Relaxed structures: Cu2O

In Cu2O, every Cu atom was replaced by Li, Ag or In. Each began in the structure of Cu2O, and the atoms and the lattice relaxed within its symmetry.

Cu2O (Pn-3m), relaxed in PBE+D3(BJ) (CP2K):
{"group": "Pn-3m", "origin": 2, "cell": {"a": 4.275}, "sites": [["Cu", "4c", 0, 0, 0.5], ["O", "2a", 0.25, 0.25, 0.25]]}

Li2O (Pn-3m), unstable to distortion according to a learned potential, relaxed in PBE+D3(BJ) (CP2K):
{"group": "Pn-3m", "origin": 2, "cell": {"a": 4.113}, "sites": [["Li", "4c", 0, 0, 0.5], ["O", "2a", 0.25, 0.25, 0.25]]}

In2O (Pn-3m), unstable to distortion according to a learned potential, relaxed in PBE+D3(BJ) (CP2K):
{"group": "Pn-3m", "origin": 2, "cell": {"a": 5.102}, "sites": [["In", "4c", 0, 0, 0.5], ["O", "2a", 0.25, 0.25, 0.25]]}
